Relaxed structures: Ga4PAs3

In Ga4PAs3, every Ga atom was replaced by Al or In. Each began in the structure of Ga4PAs3, and the atoms and the lattice relaxed within its symmetry.

Ga4PAs3 (P3m1), relaxed in r2SCAN (our DFT code):
{"group": "P3m1", "cell": {"a": 3.955, "c": 13.049}, "sites": [["As", "1a", 0, 0, 0.9369], ["As", "1c", "2/3", "1/3", 0.1899], ["As", "1c", "2/3", "1/3", 0.6837], ["Ga", "1a", 0, 0, 0.2552], ["Ga", "1a", 0, 0, 0.7485], ["Ga", "1c", "2/3", "1/3", 0.0017], ["Ga", "1c", "2/3", "1/3", 0.495], ["P", "1a", 0, 0, 0.4372]]}

Ga4PAs3 (P3m1), relaxed in BEEF-vdW (VASP):
{"group": "P3m1", "cell": {"a": 4.025, "c": 13.289}, "sites": [["As", "1a", 0, 0, 0.9368], ["As", "1c", "2/3", "1/3", 0.1904], ["As", "1c", "2/3", "1/3", 0.6832], ["Ga", "1a", 0, 0, 0.2558], ["Ga", "1a", 0, 0, 0.7482], ["Ga", "1c", "2/3", "1/3", 0.002], ["Ga", "1c", "2/3", "1/3", 0.4945], ["P", "1a", 0, 0, 0.4371]]}

Al4PAs3 (P3m1), relaxed in r2SCAN (our DFT code):
{"group": "P3m1", "cell": {"a": 3.97, "c": 13.058}, "sites": [["Al", "1a", 0, 0, 0.2551], ["Al", "1a", 0, 0, 0.7483], ["Al", "1c", "2/3", "1/3", 0.0015], ["Al", "1c", "2/3", "1/3", 0.4948], ["As", "1a", 0, 0, 0.9369], ["As", "1c", "2/3", "1/3", 0.1901], ["As", "1c", "2/3", "1/3", 0.6836], ["P", "1a", 0, 0, 0.4376]]}

Al4PAs3 (P3m1), relaxed in BEEF-vdW (VASP):
{"group": "P3m1", "cell": {"a": 4.008, "c": 13.197}, "sites": [["Al", "1a", 0, 0, 0.256], ["Al", "1a", 0, 0, 0.748], ["Al", "1c", "2/3", "1/3", 0.0019], ["Al", "1c", "2/3", "1/3", 0.494], ["As", "1a", 0, 0, 0.9369], ["As", "1c", "2/3", "1/3", 0.1906], ["As", "1c", "2/3", "1/3", 0.683], ["P", "1a", 0, 0, 0.4376]]}

In4PAs3 (P3m1), relaxed in r2SCAN (our DFT code):
{"group": "P3m1", "cell": {"a": 4.274, "c": 14.049}, "sites": [["As", "1a", 0, 0, 0.9368], ["As", "1c", "2/3", "1/3", 0.1899], ["As", "1c", "2/3", "1/3", 0.6837], ["In", "1a", 0, 0, 0.2549], ["In", "1a", 0, 0, 0.7484], ["In", "1c", "2/3", "1/3", 0.0015], ["In", "1c", "2/3", "1/3", 0.495], ["P", "1a", 0, 0, 0.4378]]}

In4PAs3 (P3m1), relaxed in PBEsol (our DFT code):
{"group": "P3m1", "cell": {"a": 4.258, "c": 13.999}, "sites": [["As", "1a", 0, 0, 0.9368], ["As", "1c", "2/3", "1/3", 0.19], ["As", "1c", "2/3", "1/3", 0.6835], ["In", "1a", 0, 0, 0.2552], ["In", "1a", 0, 0, 0.7483], ["In", "1c", "2/3", "1/3", 0.0017], ["In", "1c", "2/3", "1/3", 0.4947], ["P", "1a", 0, 0, 0.4379]]}

In4PAs3 (P3m1), relaxed in BEEF-vdW (VASP):
{"group": "P3m1", "cell": {"a": 4.351, "c": 14.33}, "sites": [["As", "1a", 0, 0, 0.9367], ["As", "1c", "2/3", "1/3", 0.1903], ["As", "1c", "2/3", "1/3", 0.6831], ["In", "1a", 0, 0, 0.2557], ["In", "1a", 0, 0, 0.7482], ["In", "1c", "2/3", "1/3", 0.0019], ["In", "1c", "2/3", "1/3", 0.4944], ["P", "1a", 0, 0, 0.4376]]}

Al4PAs3 (P3m1), held on the lattice of Ga4PAs3, relaxed in r2SCAN (our DFT code):
{"group": "P3m1", "cell": {"a": 3.955, "c": 13.049}, "sites": [["Al", "1a", 0, 0, 0.2552], ["Al", "1a", 0, 0, 0.7484], ["Al", "1c", "2/3", "1/3", 0.0016], ["Al", "1c", "2/3", "1/3", 0.4949], ["As", "1a", 0, 0, 0.9368], ["As", "1c", "2/3", "1/3", 0.19], ["As", "1c", "2/3", "1/3", 0.6835], ["P", "1a", 0, 0, 0.4376]]}

Al4PAs3 (P3m1), held on the lattice of Ga4PAs3, relaxed in PBEsol (our DFT code):
{"group": "P3m1", "cell": {"a": 3.949, "c": 13.02}, "sites": [["Al", "1a", 0, 0, 0.2555], ["Al", "1a", 0, 0, 0.7483], ["Al", "1c", "2/3", "1/3", 0.0017], ["Al", "1c", "2/3", "1/3", 0.4945], ["As", "1a", 0, 0, 0.9368], ["As", "1c", "2/3", "1/3", 0.1902], ["As", "1c", "2/3", "1/3", 0.6832], ["P", "1a", 0, 0, 0.4378]]}

Al4PAs3 (P3m1), held on the lattice of Ga4PAs3, relaxed in BEEF-vdW (VASP):
{"group": "P3m1", "cell": {"a": 4.025, "c": 13.29}, "sites": [["Al", "1a", 0, 0, 0.2561], ["Al", "1a", 0, 0, 0.7481], ["Al", "1c", "2/3", "1/3", 0.0019], ["Al", "1c", "2/3", "1/3", 0.4941], ["As", "1a", 0, 0, 0.9368], ["As", "1c", "2/3", "1/3", 0.1906], ["As", "1c", "2/3", "1/3", 0.683], ["P", "1a", 0, 0, 0.4374]]}
